Monoclinic Nb2AsP3 from first principles

The starting structure is that of NbP2 (C2/m), with 1/4 of the P replaced by As in one ordered arrangement.

PBE: plane-wave DFT (Quantum ESPRESSO), gave the structure
MACE-MPA-0: machine-learned potential, relaxed for itself
PBEsol: plane-wave DFT (VASP), relaxed for itself

Computing times, on virtual CPUs of a shared server
Method | k-points | One run
PBE (Quantum ESPRESSO) | 8×8×4 | 6.2 min on 2 CPUs
PBEsol (VASP) | 8×8×4 | not given
LAK (VASP) | 8×8×4 | not given
MACE-MPA-0 | n/a | under 1 s on 1 CPU
One run is the wall time to compute the 6-atom cell from scratch, at fixed geometry with those k-points, plus any analysis of its bands, orbitals and charges, which differs between methods.

The formation energy's elemental references include orthorhombic P.

The crystal is monoclinic (Cm). Its primitive cell in fractional coordinates:
a, b, c = 4.798, 4.798, 7.661 Å; α, β, γ = 116.7°, 116.7°, 40.34°
P 0.5919 0.5919 0.899
P 0.3995 0.3995 0.0994
P 0.1475 0.1475 0.529
As 0.8693 0.8693 0.4745
Nb 0.8392 0.8392 0.8049
Nb 0.1526 0.1526 0.1931

Method | Formation energy (eV/atom) | Volume per atom (Å³) | Bulk modulus (GPa) | Highest TO phonon at Γ (cm⁻¹)
PBE | −0.670 | 16.71 | 145 | 381
MACE-MPA-0 | −0.663 | 16.44 | 165 | 343
PBEsol | −0.734 | 16.17 | n/a | n/a

It has no band gap in PBE.

At 0 K, PBE finds no imaginary vibration at the zone centre.